Relaxed structures: Pd2PtCo3O6

Biaxial strain was applied to Pd2PtCo3O6 in the (010) plane. Positive strain is tensile. Indices refer to the conventional cell of the ordered crystal (C2/m). On the hexagonal axes of the simpler crystal in which Pd and Pt aren't told apart, (010) is of the type {11-20}. The atoms and the rest of the lattice relaxed, so that the only stress is the imposed one.

Pd2PtCo3O6 (C2/m), -0.75% biaxial strain in the (010) plane, relaxed in PBEsol:
{"group": "C2/m", "cell": {"a": 11.796, "b": 2.828, "c": 8.711, "beta": 124.29}, "sites": [["Co", "2c", 0, 0, 0.5], ["Co", "4i", 0.1664, 0.5, 0.8327], ["O", "4i", 0.0169, 0.5, 0.3719], ["O", "4i", 0.1494, 0, 0.9618], ["O", "4i", 0.1832, 0, 0.7047], ["Pd", "4i", 0.1665, 0.5, 0.3329], ["Pt", "2a", 0, 0, 0]]}

Pd2PtCo3O6 (C2/m), +0.75% biaxial strain in the (010) plane, relaxed in PBEsol:
{"group": "C2/m", "cell": {"a": 11.975, "b": 2.79, "c": 8.842, "beta": 124.29}, "sites": [["Co", "2c", 0, 0, 0.5], ["Co", "4i", 0.1664, 0.5, 0.8327], ["O", "4i", 0.0162, 0.5, 0.3702], ["O", "4i", 0.1497, 0, 0.9637], ["O", "4i", 0.1826, 0, 0.7031], ["Pd", "4i", 0.1663, 0.5, 0.3325], ["Pt", "2a", 0, 0, 0]]}

Pd2PtCo3O6 (C2/m), +1.5% biaxial strain in the (010) plane, relaxed in PBEsol:
{"group": "C2/m", "cell": {"a": 12.064, "b": 2.772, "c": 8.908, "beta": 124.29}, "sites": [["Co", "2c", 0, 0, 0.5], ["Co", "4i", 0.1664, 0.5, 0.8327], ["O", "4i", 0.0159, 0.5, 0.3694], ["O", "4i", 0.1499, 0, 0.9644], ["O", "4i", 0.1823, 0, 0.7024], ["Pd", "4i", 0.1662, 0.5, 0.3323], ["Pt", "2a", 0, 0, 0]]}

Pd2PtCo3O6 (C2/m), +1.5% biaxial strain in the (010) plane, other dimensions held, relaxed in PBEsol:
{"group": "C2/m", "cell": {"a": 12.064, "b": 2.808, "c": 8.908, "beta": 124.29}, "sites": [["Co", "2c", 0, 0, 0.5], ["Co", "4i", 0.1663, 0.5, 0.8327], ["O", "4i", 0.016, 0.5, 0.3702], ["O", "4i", 0.1498, 0, 0.9637], ["O", "4i", 0.1823, 0, 0.7033], ["Pd", "4i", 0.1661, 0.5, 0.3321], ["Pt", "2a", 0, 0, 0]]}
